Relaxed structures: Au3Ag2In2Sn3

In Au3Ag2In2Sn3, every Sn atom was replaced by Si or Sb. Each began in the structure of Au3Ag2In2Sn3, and the atoms and the lattice relaxed within its symmetry.

Au3Ag2In2Sn3 (Pm), unstable to distortion according to a learned potential, relaxed in PBEsol (VASP):
{"group": "Pm", "cell": {"a": 5.806, "b": 4.068, "c": 9.745, "beta": 107.14}, "sites": [["Ag", "1a", 0.3606, 0, 0.6893], ["Ag", "1b", 0.729, 0.5, 0.112], ["Au", "1b", 0.2799, 0.5, 0.1895], ["Au", "1b", 0.5148, 0.5, 0.5004], ["Au", "1b", 0.7133, 0.5, 0.8079], ["In", "1a", 0.6325, 0, 0.2912], ["In", "1b", 0.2755, 0.5, 0.8832], ["Sn", "1a", 0.158, 0, 0.3804], ["Sn", "1a", 0.8603, 0, 0.6392], ["Sn", "1a", 0.9761, 0, 0.007]]}

Au3Ag2In2Si3 (Pm), unstable to distortion according to a learned potential, relaxed in PBEsol (VASP):
{"group": "Pm", "cell": {"a": 5.694, "b": 3.282, "c": 10.332, "beta": 105.48}, "sites": [["Ag", "1a", 0.2833, 0, 0.6508], ["Ag", "1b", 0.6956, 0.5, 0.094], ["Au", "1b", 0.2501, 0.5, 0.1916], ["Au", "1b", 0.5425, 0.5, 0.5045], ["Au", "1b", 0.7171, 0.5, 0.8159], ["In", "1a", 0.7204, 0, 0.3207], ["In", "1b", 0.2603, 0.5, 0.8801], ["Si", "1a", 0.2029, 0, 0.3789], ["Si", "1a", 0.8425, 0, 0.6527], ["Si", "1a", 0.9852, 0, 0.0108]]}

Au3Ag2In2Sb3 (Pm), unstable to distortion according to a learned potential, relaxed in PBEsol (VASP):
{"group": "Pm", "cell": {"a": 5.615, "b": 4.085, "c": 10.14, "beta": 106.01}, "sites": [["Ag", "1a", 0.3324, 0, 0.6908], ["Ag", "1b", 0.3876, 0.5, 0.1036], ["Au", "1b", 0.0937, 0.5, 0.8141], ["Au", "1b", 0.9206, 0.5, 0.1965], ["Au", "1b", 0.9839, 0.5, 0.5025], ["In", "1a", 0.6396, 0, 0.2809], ["In", "1b", 0.6152, 0.5, 0.8765], ["Sb", "1a", 0.0251, 0, 0.0151], ["Sb", "1a", 0.2103, 0, 0.3927], ["Sb", "1a", 0.7915, 0, 0.6274]]}
